Relaxed structures: Fe2O3

Biaxial strain was applied to Fe2O3 in the (0001) plane. Positive strain is tensile. The atoms and the rest of the lattice relaxed, so that the only stress is the imposed one.

Fe2O3 (R-3c), -1.5% biaxial strain in the (0001) plane, spin-polarized, relaxed in PBEsol (VASP):
{"group": "R-3c", "cell": {"a": 4.641, "c": 13.453}, "sites": [["Fe", "12c", 0, 0, 0.155], ["O", "18e", 0, 0.3148, 0.75]]}

Fe2O3 (R-3c), -3% biaxial strain in the (0001) plane, spin-polarized, relaxed in PBEsol (VASP):
{"group": "R-3c", "cell": {"a": 4.571, "c": 13.701}, "sites": [["Fe", "12c", 0, 0, 0.1555], ["O", "18e", 0, 0.3154, 0.25]]}

Fe2O3 (R-3c), -4.5% biaxial strain in the (0001) plane, spin-polarized, relaxed in PBEsol (VASP):
{"group": "R-3c", "cell": {"a": 4.5, "c": 13.955}, "sites": [["Fe", "12c", 0, 0, 0.1559], ["O", "18e", 0, 0.3157, 0.75]]}

Fe2O3 (R-3c), -4.5% biaxial strain in the (0001) plane, other dimensions held, spin-polarized, relaxed in PBEsol (VASP):
{"group": "R-3c", "cell": {"a": 4.5, "c": 13.208}, "sites": [["Fe", "12c", 0, 0, 0.1558], ["O", "18e", 0, 0.318, 0.75]]}
